Relaxed structures: ZnSnPAs

The amount of Si in ZnSnPAs was varied, by putting it in place of one As atom in cells of 32 and 16 atoms. In each cell the atoms and the lattice relaxed.

Si substituting for As in ZnSnPAs (Pmm2), 12.5% Si, relaxed in PBE (GPAW):
{"group": "Fmm2", "cell": {"a": 16.403, "b": 16.503, "c": 11.594}, "sites": [["As", "4a", 0, 0, 0.0111], ["As", "8b", 0.25, 0.25, 0.0117], ["As", "8c", 0, 0.2496, 0.5095], ["As", "8d", 0.2489, 0, 0.5114], ["P", "16e", 0.1245, 0.1254, 0.2371], ["P", "16e", 0.1252, 0.1247, 0.7368], ["Si", "4a", 0, 0, 0.5152], ["Sn", "8c", 0, 0.1208, 0.3741], ["Sn", "8c", 0, 0.1251, 0.8701], ["Sn", "16e", 0.2495, 0.1252, 0.3701], ["Zn", "8d", 0.122, 0, 0.6297], ["Zn", "8d", 0.1253, 0, 0.1321], ["Zn", "16e", 0.1243, 0.2499, 0.6303]]}

Si substituting for As in ZnSnPAs (Pmm2), 25% Si, spin-polarized, relaxed in PBE (GPAW):
16
Lattice="4.1269 -4.0449 -5.8626 4.1269 4.0449 5.8626 -4.1269 -4.0449 5.8626" pbc="T T T"
P 2.06 -4.027 -1.311
As 4.127 -2.022 1.35
As 0 -6.067 1.389
As 0 -2.022 1.351
Sn 2.125 2.022 2.941
Sn 6.128 2.022 2.941
Sn -2.058 -2.022 3.004
Sn 2.058 -2.022 3.004
P -2.067 -4.063 4.551
P 2.067 -4.063 4.551
P 2.067 0.018 4.551
Zn 0 -4 5.762
Zn 4.127 -4.021 5.803
Zn 0 -0.045 5.762
Zn 4.127 -0.023 5.803
Si 0 -2.022 7.172

Si substituting for As in ZnSnPAs (Pmm2), 25% Si, spin-polarized, relaxed in r2SCAN (GPAW):
16
Lattice="4.0879 -3.997 -5.796 4.0879 3.997 5.796 -4.0879 -3.997 5.796" pbc="T T T"
P 2.04 -3.981 -1.294
As 0 -1.998 1.339
As 4.088 -1.998 1.34
As 0 -5.995 1.374
Sn 2.099 1.998 2.904
Sn 6.076 1.998 2.904
Sn -2.036 -1.998 2.966
Sn 2.036 -1.998 2.966
P -2.048 -4.013 4.502
P 2.048 -4.013 4.502
P 2.048 0.016 4.502
Zn 0 -3.958 5.688
Zn 4.088 -3.976 5.741
Zn 0 -0.039 5.688
Zn 4.088 -0.021 5.741
Si 0 -1.998 7.095
